Relaxed structures: TiTaMo4

In TiTaMo4, every Ti atom was replaced by Nb, Hf or W. Each began in the structure of TiTaMo4, and the atoms and the lattice relaxed within its symmetry.

TiTaMo4 (Cmmm), relaxed in LDA (VASP):
{"group": "Cmmm", "cell": {"a": 4.416, "b": 9.459, "c": 4.414}, "sites": [["Mo", "4i", 0, 0.3281, 0], ["Mo", "4j", 0, 0.1702, 0.5], ["Ta", "2c", 0, 0.5, 0.5], ["Ti", "2a", 0, 0, 0]]}

TiTaMo4 (Cmmm), relaxed in r2SCAN-L (VASP):
{"group": "Cmmm", "cell": {"a": 4.485, "b": 9.657, "c": 4.481}, "sites": [["Mo", "4i", 0, 0.3271, 0], ["Mo", "4j", 0, 0.1713, 0.5], ["Ta", "2c", 0, 0.5, 0.5], ["Ti", "2a", 0, 0, 0]]}

TiTaMo4 (Cmmm), relaxed in r2SCAN+SOC (our DFT code):
{"group": "Cmmm", "cell": {"a": 4.469, "b": 9.625, "c": 4.464}, "sites": [["Mo", "4i", 0, 0.3268, 0], ["Mo", "4j", 0, 0.1715, 0.5], ["Ta", "2c", 0, 0.5, 0.5], ["Ti", "2a", 0, 0, 0]]}

TiTaMo4 (Cmmm), relaxed in HSE12s (our DFT code):
{"group": "Cmmm", "cell": {"a": 4.433, "b": 9.607, "c": 4.448}, "sites": [["Mo", "4i", 0, 0.3254, 0], ["Mo", "4j", 0, 0.1727, 0.5], ["Ta", "2c", 0, 0.5, 0.5], ["Ti", "2a", 0, 0, 0]]}

TiTaMo4 (Cmmm), relaxed in HSE06 (our DFT code):
{"group": "Cmmm", "cell": {"a": 4.439, "b": 9.609, "c": 4.455}, "sites": [["Mo", "4i", 0, 0.3257, 0], ["Mo", "4j", 0, 0.1724, 0.5], ["Ta", "2c", 0, 0.5, 0.5], ["Ti", "2a", 0, 0, 0]]}

NbTaMo4 (Cmmm), relaxed in PBEsol (our DFT code):
{"group": "Cmmm", "cell": {"a": 4.482, "b": 9.562, "c": 4.481}, "sites": [["Mo", "4i", 0, 0.3298, 0], ["Mo", "4j", 0, 0.1705, 0.5], ["Nb", "2a", 0, 0, 0], ["Ta", "2c", 0, 0.5, 0.5]]}

NbTaMo4 (Cmmm), relaxed in r2SCAN+SOC (our DFT code):
{"group": "Cmmm", "cell": {"a": 4.51, "b": 9.633, "c": 4.512}, "sites": [["Mo", "4i", 0, 0.3295, 0], ["Mo", "4j", 0, 0.1709, 0.5], ["Nb", "2a", 0, 0, 0], ["Ta", "2c", 0, 0.5, 0.5]]}

NbTaMo4 (Cmmm), relaxed in HSE06 (our DFT code):
{"group": "Cmmm", "cell": {"a": 4.492, "b": 9.601, "c": 4.49}, "sites": [["Mo", "4i", 0, 0.3288, 0], ["Mo", "4j", 0, 0.1715, 0.5], ["Nb", "2a", 0, 0, 0], ["Ta", "2c", 0, 0.5, 0.5]]}

HfTaMo4 (Cmmm), relaxed in PBEsol (our DFT code):
{"group": "Cmmm", "cell": {"a": 4.494, "b": 9.732, "c": 4.496}, "sites": [["Hf", "2a", 0, 0, 0], ["Mo", "4i", 0, 0.3253, 0], ["Mo", "4j", 0, 0.174, 0.5], ["Ta", "2c", 0, 0.5, 0.5]]}

HfTaMo4 (Cmmm), relaxed in r2SCAN+SOC (our DFT code):
{"group": "Cmmm", "cell": {"a": 4.522, "b": 9.821, "c": 4.523}, "sites": [["Hf", "2a", 0, 0, 0], ["Mo", "4i", 0, 0.3245, 0], ["Mo", "4j", 0, 0.1744, 0.5], ["Ta", "2c", 0, 0.5, 0.5]]}

HfTaMo4 (Cmmm), relaxed in HSE06 (our DFT code):
{"group": "Cmmm", "cell": {"a": 4.491, "b": 9.826, "c": 4.521}, "sites": [["Hf", "2a", 0, 0, 0], ["Mo", "4i", 0, 0.3232, 0], ["Mo", "4j", 0, 0.1753, 0.5], ["Ta", "2c", 0, 0.5, 0.5]]}

WTaMo4 (Cmmm), relaxed in LDA (VASP):
{"group": "Cmmm", "cell": {"a": 4.436, "b": 9.414, "c": 4.442}, "sites": [["Mo", "4i", 0, 0.3319, 0], ["Mo", "4j", 0, 0.1685, 0.5], ["Ta", "2c", 0, 0.5, 0.5], ["W", "2a", 0, 0, 0]]}

WTaMo4 (Cmmm), relaxed in r2SCAN-L (VASP):
{"group": "Cmmm", "cell": {"a": 4.504, "b": 9.566, "c": 4.508}, "sites": [["Mo", "4i", 0, 0.3317, 0], ["Mo", "4j", 0, 0.1688, 0.5], ["Ta", "2c", 0, 0.5, 0.5], ["W", "2a", 0, 0, 0]]}

WTaMo4 (Cmmm), relaxed in r2SCAN+SOC (our DFT code):
{"group": "Cmmm", "cell": {"a": 4.488, "b": 9.531, "c": 4.49}, "sites": [["Mo", "4i", 0, 0.3317, 0], ["Mo", "4j", 0, 0.1689, 0.5], ["Ta", "2c", 0, 0.5, 0.5], ["W", "2a", 0, 0, 0]]}

WTaMo4 (Cmmm), relaxed in HSE12s (our DFT code):
{"group": "Cmmm", "cell": {"a": 4.467, "b": 9.501, "c": 4.462}, "sites": [["Mo", "4i", 0, 0.331, 0], ["Mo", "4j", 0, 0.1697, 0.5], ["Ta", "2c", 0, 0.5, 0.5], ["W", "2a", 0, 0, 0]]}

WTaMo4 (Cmmm), relaxed in HSE06 (our DFT code):
{"group": "Cmmm", "cell": {"a": 4.473, "b": 9.512, "c": 4.469}, "sites": [["Mo", "4i", 0, 0.3312, 0], ["Mo", "4j", 0, 0.1695, 0.5], ["Ta", "2c", 0, 0.5, 0.5], ["W", "2a", 0, 0, 0]]}

HfTaMo4 (Cmmm), held on the lattice of TiTaMo4, relaxed in r2SCAN (our DFT code):
{"group": "Cmmm", "cell": {"a": 4.468, "b": 9.628, "c": 4.464}, "sites": [["Hf", "2a", 0, 0, 0], ["Mo", "4i", 0, 0.3255, 0], ["Mo", "4j", 0, 0.1738, 0.5], ["Ta", "2c", 0, 0.5, 0.5]]}

HfTaMo4 (Cmmm), held on the lattice of TiTaMo4, relaxed in PBEsol (our DFT code):
{"group": "Cmmm", "cell": {"a": 4.441, "b": 9.536, "c": 4.437}, "sites": [["Hf", "2a", 0, 0, 0], ["Mo", "4i", 0, 0.3265, 0], ["Mo", "4j", 0, 0.1732, 0.5], ["Ta", "2c", 0, 0.5, 0.5]]}

HfTaMo4 (Cmmm), held on the lattice of TiTaMo4, relaxed in r2SCAN+SOC (our DFT code):
{"group": "Cmmm", "cell": {"a": 4.469, "b": 9.625, "c": 4.464}, "sites": [["Hf", "2a", 0, 0, 0], ["Mo", "4i", 0, 0.3256, 0], ["Mo", "4j", 0, 0.1737, 0.5], ["Ta", "2c", 0, 0.5, 0.5]]}

HfTaMo4 (Cmmm), held on the lattice of TiTaMo4, relaxed in HSE06 (our DFT code):
{"group": "Cmmm", "cell": {"a": 4.441, "b": 9.609, "c": 4.453}, "sites": [["Hf", "2a", 0, 0, 0], ["Mo", "4i", 0, 0.3244, 0], ["Mo", "4j", 0, 0.1744, 0.5], ["Ta", "2c", 0, 0.5, 0.5]]}
